Relaxed structures: CdZnSb3I

Films of CdZnSb3I with (010) faces were cut to different thicknesses. Each has the bulk's composition, and bare surfaces. Indices refer to the conventional cell of the ordered crystal (Cc). The in-plane lattice was held at the bulk's, and all atoms relaxed.

The (010) surface of CdZnSb3I (Cc), 5.0 Å film, relaxed in LDA (VASP):
12
Lattice="8.4715 0.0005 0 -1.6684 8.3608 0 0 0 17.165" pbc="T T F"
Sb 4.893 2.139 6.961
Sb 2.104 1.799 7.223
I 2.811 6.133 7.256
Sb 7.214 6.17 7.548
Zn 4.879 4.541 7.798
Cd 0.504 4.017 7.86
Cd 3.905 8.198 9.305
Zn 1.477 0.36 9.367
Sb 3.812 1.989 9.617
I 7.881 1.953 9.909
Sb 5.506 5.98 9.942
Sb -0.177 6.319 10.204

The (010) surface of CdZnSb3I (Cc), 10.0 Å film, relaxed in LDA (VASP):
24
Lattice="8.4715 0.0005 0 -1.6684 8.3608 0 0 0 22.1638" pbc="T T F"
Sb 1.689 1.794 6.404
Sb 5.364 3.744 6.416
Cd -0.4 3.419 7.355
I 3.875 6.019 7.611
Zn 0.668 0.144 8.08
Sb 3.917 2.116 8.16
Sb -0.8 5.974 8.618
Cd 3.419 8.317 9.621
Zn 3.73 4.121 9.789
I 7.904 1.783 9.895
Sb 0.881 7.291 10.473
Sb 6.089 4.874 10.704
Sb 1.854 4.874 11.459
Sb 5.117 7.292 11.691
I 3.669 1.783 12.268
Zn -0.506 4.12 12.375
Cd -0.817 8.316 12.542
Sb 3.436 5.974 13.546
Sb -0.319 2.116 14.004
Zn 4.904 0.145 14.084
I -0.361 6.018 14.552
Cd 3.835 3.42 14.809
Sb 1.128 3.744 15.748
Sb 5.925 1.794 15.76

The (010) surface of CdZnSb3I (Cc), 15.0 Å film, relaxed in LDA (VASP):
36
Lattice="8.4715 0.0005 0 -1.6684 8.3608 0 0 0 27.1626" pbc="T T F"
Sb 1.625 1.846 6.39
Sb 5.294 3.735 6.414
Cd -0.457 3.503 7.344
I 3.758 5.953 7.622
Zn 0.578 0.232 8.091
Sb 3.839 2.127 8.175
Sb -0.902 6.053 8.636
Cd 3.387 8.334 9.525
I 7.913 1.922 9.874
Zn 3.65 4.072 9.88
Sb 0.916 7.245 10.443
Sb 5.992 4.931 10.72
Sb 1.758 4.821 11.547
Sb 5.062 7.427 11.578
Zn -0.696 4.27 12.528
Cd -0.756 8.161 12.454
I 4.294 1.903 12.61
Sb 3.346 6.217 13.441
Sb -0.056 2.036 13.722
Zn 4.374 0.09 14.634
I -0.776 6.083 14.553
Cd 4.314 3.981 14.708
Sb 6.828 0.641 15.616
Sb 1.661 3.247 15.585
Sb 2.59 0.751 16.442
Sb 5.986 3.065 16.719
I 2.843 6.103 17.288
Zn -1.42 8.252 17.282
Cd -0.015 4.154 17.637
Sb 4.168 1.873 18.527
Sb -1.231 6.308 18.987
Zn 3.98 4.413 19.072
I 0.356 1.772 19.541
Cd 2.944 7.684 19.818
Sb 0.224 7.916 20.748
Sb 5.027 6.027 20.772
